Sc3Au2Rh (P4/mmm)

Sc3Au2Rh was modelled from Sc3Au2Cu (P4/mmm) by replacing Cu by Rh.

How was it computed?
We optimised the atoms and lattice with plane-wave r2SCAN in our DFT code, keeping the symmetry. For comparison we relaxed it with PBEsol (our DFT code).

Computing times, on virtual CPUs of a shared AMD EPYC server
Method | k-points | One run
r2SCAN (our DFT code) | 11×11×4 | 36 s on 1 CPU
PBEsol (our DFT code) | 11×11×4 | 34 s on 1 CPU
mBEEF (VASP) | 11×11×4 | not given
HSE06 (our DFT code) | 9×9×3 | 66 s on 4 CPUs
One run is the wall time to compute the 6-atom cell from scratch, at fixed geometry with those k-points, plus any analysis of its bands, orbitals and charges, which differs between methods.

The plasma energy is the unscreened one, from the bands' slopes on the Fermi surface, which was sampled on a fine grid of its own, and not on the k-mesh. It is not the plasmon's energy, which is shifted by transitions between bands. Among metals that have been measured, Drude fits to optical data mostly come within 10% of such values for simple and noble metals. They are up to about 40% lower for transition metals and their compounds, and lower still for strongly correlated ones. The mean over directions is a root mean square. Spin-orbit coupling can matter with Au: in tests on metals with 5d elements, it lowered the plasma energy by 5% typically and 17% at most. The product ρλ of resistivity and mean free path follows from the Fermi surface alone, which was sampled on a fine grid of its own, and not on the k-mesh. It assumes one mean free path λ for all electrons, and gives neither ρ nor λ by itself. The smaller it is, the less resistivity a thin film's or wire's surfaces add. As a guide to real films it is rough: among metals that have been measured, fits to resistivity against thickness match it for some, and are larger for most, at times tenfold. The mean over directions is a harmonic one. Spin-orbit coupling can matter with Au: in tests on W and Pt, it raised ρλ by 10 to 25%.

Where are the atoms?
The crystal is tetragonal (P4/mmm). Its primitive cell in extended XYZ format, in Å:
6
Lattice="3.3039 0 0 0 3.3039 0 0 0 10.1334" pbc="T T T"
Sc 0 0 0
Sc 0 0 3.489
Sc 0 0 6.644
Rh 1.652 1.652 5.067
Au 1.652 1.652 1.768
Au 1.652 1.652 8.366

What does the calculation predict?
Property | Method and value
Formation energy (eV/atom) | r2SCAN gives −0.928, PBEsol gives −0.867
Volume per atom (Å³) | r2SCAN gives 18.44, PBEsol gives 17.99
Drude plasma energy (mean over directions), in eV | r2SCAN gives 5.61, PBEsol gives 5.52
Resistivity times mean free path, ρλ (mean over directions), in 10⁻¹⁶ Ω m² | r2SCAN gives 9.8, PBEsol gives 9.3

It has no band gap in r2SCAN. It has none in HSE06 either.

What is known of its stability?
At 0 K, PBEsol finds no imaginary vibration in a supercell of 192 atoms, though the machine-learned potential SevenNet-0 finds a vibration that is very soft or unstable.